Crystal record: Ba3SiSe (Pm-3m)

Ba3SiSe was built from Ba3SiO (Pm-3m) by replacing O by Se.

Structure relaxed by PBE in the program VASP. Relaxed separately: the machine-learned potential SevenNet-0 and PBEsol (Quantum ESPRESSO).

Computing times, on virtual CPUs of a shared server
Method | k-points | One run
PBE (VASP) | 5×5×5 | not given
PBEsol (Quantum ESPRESSO) | 5×5×5 | 4.3 min on 1 CPU
mBJ (VASP) | 5×5×5 | not given
HSE06 (VASP) | 3×3×3 | not given
SevenNet-0 | n/a | under 1 s on 1 CPU
One run is the wall time to compute the 5-atom cell from scratch, at fixed geometry with those k-points, plus any analysis of its bands, orbitals and charges, which differs between methods.

A machine-learned potential finds that this structure, once disturbed, distorts and gains at least 328 meV per atom.

Property | PBE | SevenNet-0 | PBEsol
Formation energy (eV/atom) | −0.554 | −0.563 | n/a
Volume per atom (Å³) | 46.48 | 43.46 | 43.88
Bulk modulus (GPa) | 22 | 17 | n/a
Highest TO phonon at Γ (cm⁻¹) | 184 | 185 | n/a

It has no band gap in PBE.

At 0 K, PBE finds it unstable, with imaginary vibration at the zone centre (down to 86i cm⁻¹).

{"space_group": "Pm-3m (No. 221)", "abc_angstrom": [6.148, 6.148, 6.148], "angles": [90, 90, 90], "sites": [["Se", "1b", 0.5, 0.5, 0.5], ["Si", "1a", 0, 0, 0], ["Ba", "3c", 0, 0.5, 0.5]]}

Ba has 2 Se at 3.07 and 4 Si at 4.35 Å.